Relaxed structures: Mo3CrC4

Films of Mo3CrC4 with (100) faces were cut to different thicknesses. Each has the bulk's composition, and bare surfaces. Indices refer to the conventional cell of the ordered crystal (Imm2). On the hexagonal axes of the simpler crystal in which Cr and Mo aren't told apart, (100) is of the type {11-20}. The in-plane lattice was held at the bulk's, and all atoms relaxed.

Mo3CrC4 (Imm2), relaxed in PBEsol (GPAW):
{"group": "Imm2", "cell": {"a": 2.854, "b": 11.025, "c": 4.926}, "sites": [["C", "4d", 0, 0.12, 0.6609], ["C", "4d", 0, 0.377, 0.6715], ["Cr", "2b", 0, 0.5, 0.0002], ["Mo", "2a", 0, 0, 0.0003], ["Mo", "4d", 0, 0.2516, 0.0007]]}

The (100) surface of Mo3CrC4 (Imm2), 4.3 Å film, relaxed in r2SCAN (VASP):
24
Lattice="4.9679 0 0 0 11.0746 0 0 0 15.8557" pbc="T T F"
C 4.054 1.366 6.622
Mo 2.597 2.728 6.565
Mo 2.539 5.537 6.567
Mo 2.597 8.346 6.565
C 4.054 9.709 6.622
C 4.015 4.191 6.667
C 4.015 6.883 6.667
Cr 2.677 0 6.76
Mo 0.055 0 7.928
C 1.667 1.385 7.928
Mo 0.013 2.783 7.928
C 1.58 4.182 7.928
Cr 4.918 5.537 7.928
C 1.58 6.893 7.928
Mo 0.013 8.292 7.928
C 1.667 9.69 7.928
Cr 2.677 0 9.096
C 4.054 1.366 9.234
C 4.015 4.191 9.189
C 4.015 6.883 9.189
C 4.054 9.709 9.234
Mo 2.597 2.728 9.291
Mo 2.539 5.537 9.288
Mo 2.597 8.346 9.291

The (100) surface of Mo3CrC4 (Imm2), 4.3 Å film, relaxed in PBEsol (GPAW):
24
Lattice="4.9259 0 0 0 11.025 0 0 0 15.8557" pbc="T T F"
C 4.017 1.355 6.631
Mo 2.566 2.723 6.574
Mo 2.507 5.513 6.577
Mo 2.566 8.302 6.574
C 4.017 9.67 6.631
C 3.988 4.175 6.681
C 3.988 6.85 6.681
Cr 2.648 0 6.752
Mo 0.053 0 7.928
C 1.665 1.371 7.928
Mo 0.012 2.766 7.928
C 1.577 4.159 7.928
Cr 4.881 5.513 7.928
C 1.577 6.866 7.928
Mo 0.012 8.259 7.928
C 1.665 9.654 7.928
Cr 2.648 0 9.104
C 4.017 1.355 9.225
C 3.988 4.175 9.174
C 3.988 6.85 9.174
C 4.017 9.67 9.225
Mo 2.566 2.723 9.281
Mo 2.507 5.513 9.278
Mo 2.566 8.302 9.281

The (100) surface of Mo3CrC4 (Imm2), 5.7 Å film, relaxed in r2SCAN (VASP):
32
Lattice="4.9679 0 0 0 11.0746 0 0 0 17.2835" pbc="T T F"
Mo 2.594 5.537 6.54
Mo 2.593 2.723 6.561
Mo 2.593 8.352 6.561
C 4.009 1.34 6.662
C 4.041 4.176 6.655
C 4.041 6.899 6.655
C 4.009 9.734 6.662
Cr 2.625 0 6.766
C 1.666 1.357 7.918
Mo 0.011 2.778 7.916
C 1.621 4.176 7.874
Cr 0.002 5.537 7.923
C 1.621 6.898 7.874
Mo 0.011 8.296 7.916
C 1.666 9.718 7.918
Mo 0.012 0 7.959
Mo 2.496 5.537 9.324
Cr 2.486 0 9.36
C 4.105 1.361 9.409
Mo 2.495 2.759 9.368
C 4.15 4.18 9.365
C 4.15 6.894 9.365
Mo 2.495 8.316 9.368
C 4.105 9.714 9.409
Cr 0.141 5.537 10.518
C 1.557 1.361 10.628
C 1.525 4.197 10.622
C 1.525 6.877 10.622
C 1.557 9.713 10.628
Mo 0.11 0 10.744
Mo 0.109 2.815 10.723
Mo 0.109 8.26 10.723

The (100) surface of Mo3CrC4 (Imm2), 5.7 Å film, relaxed in PBEsol (GPAW):
32
Lattice="4.9259 0 0 0 11.025 0 0 0 17.2835" pbc="T T F"
Mo 2.563 2.716 6.576
Mo 2.56 5.513 6.554
Mo 2.563 8.309 6.576
C 3.974 1.332 6.671
C 4.01 4.16 6.673
C 4.01 6.865 6.673
C 3.974 9.693 6.671
Cr 2.596 0 6.766
C 1.663 1.347 7.934
Mo 0.012 2.761 7.919
C 1.612 4.158 7.888
Cr 0.001 5.513 7.931
C 1.612 6.867 7.888
Mo 0.012 8.264 7.919
C 1.663 9.678 7.934
Mo 0.012 0 7.959
C 4.126 4.166 9.349
Mo 2.475 5.513 9.325
C 4.126 6.86 9.349
Cr 2.464 0 9.353
C 4.075 1.354 9.395
Mo 2.475 2.752 9.365
Mo 2.475 8.273 9.365
C 4.075 9.671 9.395
Cr 0.133 5.513 10.517
C 1.547 1.353 10.611
C 1.511 4.181 10.613
C 1.511 6.844 10.613
C 1.547 9.672 10.611
Mo 0.097 0 10.729
Mo 0.1 2.797 10.708
Mo 0.1 8.228 10.708

The (100) surface of Mo3CrC4 (Imm2), 7.1 Å film, relaxed in r2SCAN (VASP):
40
Lattice="4.9679 0 0 0 11.0746 0 0 0 18.7113" pbc="T T F"
Mo 2.58 2.727 6.546
Mo 2.559 5.537 6.543
Mo 2.58 8.347 6.546
C 4.007 1.348 6.649
C 4.007 9.727 6.649
Cr 2.623 0 6.737
C 4.025 4.189 6.661
C 4.025 6.885 6.661
Mo 0.035 0 7.935
C 1.684 1.36 7.914
Mo 0.016 2.787 7.912
C 1.623 4.178 7.897
C 1.623 6.896 7.897
Mo 0.016 8.287 7.912
C 1.684 9.714 7.914
Cr 4.948 5.537 7.959
Cr 2.532 0 9.356
C 4.141 1.374 9.356
Mo 2.494 2.763 9.356
C 4.163 4.204 9.356
Mo 2.472 5.537 9.356
C 4.163 6.87 9.356
Mo 2.494 8.312 9.356
C 4.141 9.7 9.356
Mo 0.035 0 10.776
C 1.684 1.36 10.797
Mo 0.016 2.787 10.799
C 1.623 4.178 10.815
Cr 4.948 5.537 10.752
C 1.623 6.896 10.815
Mo 0.016 8.287 10.799
C 1.684 9.714 10.797
Cr 2.623 0 11.974
C 4.025 4.189 12.05
C 4.025 6.885 12.05
C 4.007 1.348 12.062
C 4.007 9.727 12.062
Mo 2.58 2.727 12.166
Mo 2.559 5.537 12.169
Mo 2.58 8.347 12.166

The (100) surface of Mo3CrC4 (Imm2), 7.1 Å film, relaxed in PBEsol (GPAW):
40
Lattice="4.9259 0 0 0 11.025 0 0 0 18.7113" pbc="T T F"
Mo 2.552 2.72 6.566
Mo 2.526 5.513 6.559
Mo 2.552 8.305 6.566
Cr 2.594 0 6.747
C 3.973 1.34 6.667
C 3.992 4.173 6.684
C 3.992 6.852 6.684
C 3.973 9.685 6.667
Mo 0.034 0 7.942
C 1.679 1.35 7.933
Mo 0.014 2.77 7.922
C 1.611 4.16 7.91
C 1.611 6.865 7.91
Mo 0.014 8.255 7.922
C 1.679 9.675 7.933
Cr 4.908 5.513 7.968
Cr 2.51 0 9.356
C 4.106 1.366 9.356
Mo 2.477 2.754 9.356
C 4.134 4.185 9.356
Mo 2.452 5.513 9.356
C 4.134 6.84 9.356
Mo 2.477 8.271 9.356
C 4.106 9.659 9.356
Cr 4.908 5.513 10.744
Mo 0.034 0 10.769
C 1.679 1.35 10.778
Mo 0.014 2.77 10.789
C 1.611 4.16 10.801
C 1.611 6.865 10.801
Mo 0.014 8.255 10.789
C 1.679 9.675 10.778
Cr 2.594 0 11.964
C 3.973 1.34 12.045
C 3.992 4.173 12.027
C 3.992 6.852 12.027
C 3.973 9.685 12.045
Mo 2.552 2.72 12.146
Mo 2.552 8.305 12.146
Mo 2.526 5.513 12.152
